Pb3Sn (R3m)

This crystal was built from Ge3Si (R3m; itself made from Ge by substitution) by replacing Si by Sn, then replacing Ge by Pb.

The geometry is from PBE (GPAW, 550 eV cutoff) under symmetry constraints. Values from the machine-learned potential SevenNet-l3i5 follow a separate relaxation.

Computing times, on virtual CPUs of a shared server
Method | k-points | One run
PBE (GPAW) | 9×9×9 | 4.1 min on 8 CPUs
r2SCAN+rVV10 (VASP) | 9×9×9 | not given
SevenNet-l3i5 | n/a | under 1 s on 1 CPU
One run is the wall time to compute the 4-atom cell from scratch, at fixed geometry with those k-points, plus any analysis of its bands, orbitals and charges, which differs between methods.

A machine-learned potential finds that this structure, once disturbed, distorts and gains at least 215 meV per atom. The density of states is a broadened average over interpolated bands, and can be 20% or more from the value at the Fermi level itself. The Fermi velocity is from interpolated bands, which at times puts it 10 to 20% too low.

The crystal is trigonal, R3m (No. 160, hexagonal axes), with a = 4.896 Å, c = 24.099 Å. Its sites are Sn 3a (0, 0, 0.3750); Pb 3a (0, 0, 0.0018), 3a (0, 0, 0.8754), 3a (0, 0, 0.4978).

Property | PBE | SevenNet-l3i5
Formation energy (eV/atom) | 0.187 | 0.180
Volume per atom (Å³) | 41.70 | 42.57
Density of states at E_F (states/eV per atom) | 0.25 | n/a
Highest phonon at Γ (cm⁻¹) | n/a | 131
Mean Fermi velocity (10⁵ m/s) | 7.3 | n/a

It has no band gap in PBE, and the states at the Fermi level are mainly Pb p and Sn p.

At 0 K, local-orbital PBE in the program CP2K finds no imaginary vibration at the zone centre, though SevenNet-l3i5 finds almost no stiffness against one strain. In PBE it is unstable against its elements.